Tetragonal CsRb2KH4 from first principles

This crystal was built from Rb3KH4 (Pm-3m) by replacing 33.3% of the Rb by Cs in an ordered pattern.

The geometry is from r2SCAN (our DFT code, 500 eV cutoff) under symmetry constraints. Values from the hybrid HSE06 (our DFT code) and PBEsol (our DFT code) follow a separate relaxation.

Computing times, on virtual CPUs of a shared Intel Xeon server
Method | k-points | One run
r2SCAN (our DFT code) | 5×5×5 | 51 s on 1 CPU
PBEsol (our DFT code) | 5×5×5 | 33 s on 1 CPU
r2SCAN+D3(BJ) (our DFT code) | 5×5×5 | 21 s on 1 CPU
MS1 (VASP) | 5×5×5 | not given
DD-r2SCANH (our DFT code) | 3×3×3 | 46 s on 1 CPU
HSE06 (our DFT code) | 3×3×3 | 39 s on 1 CPU
One run is the wall time to compute the 8-atom cell from scratch, at fixed geometry with those k-points, plus any analysis of its bands, orbitals and charges, which differs between methods. One run of DD-r2SCANH (our DFT code) leaves out the run for its permittivity. Semilocal runs correct the energies, forces and stresses of HSE06 (our DFT code) for a coarse k-mesh, and a single run's time leaves them out.

The HSE06 k-mesh is coarse, which can put its gap about 0.05 eV off.

The crystal is tetragonal (P4/mmm). Its primitive cell in POSCAR format:
CsRb2KH4
1.0
6.0481 0 0
0 6.0576 0
0 0 6.0576
H K Cs Rb
4 1 1 2
Direct
0.5 0.5 0.5
0.5 0 0
0 0.5 0
0 0 0.5
0 0 0
0 0.5 0.5
0.5 0 0.5
0.5 0.5 0

Cs has 6 H at 3.02 to 3.03 Å; K has 6 H at 3.02 to 3.03 Å; Rb has 6 H at 3.02 to 3.03 Å.

Property | r2SCAN | HSE06 | PBEsol
Band gap (eV) | 2.57 | 3.16 | 1.97
Formation energy (eV/atom) | −0.246 | −0.174 | −0.181
Volume per atom (Å³) | 27.74 | 27.95 | 26.61
Mean static permittivity | 11.6 | n/a | 13.0
Bulk modulus (GPa) | n/a | 12 | 12
Harmonic-mean electron mass (m_e) | 0.530 | 0.521 | 0.510

In r2SCAN the gap is direct; the valence edge is mainly H s. The hybrid DD-r2SCANH in our DFT code disagrees on the band gap, giving 4.77 eV. Local-orbital rev-vdW-DF2 in the program CP2K disagrees on the formation energy, giving −0.043 eV/atom.

At 0 K, r2SCAN finds no imaginary vibration at the zone centre, though local-orbital rev-vdW-DF2 in the program CP2K finds it unstable, with imaginary vibration at the zone centre (down to 190i cm⁻¹).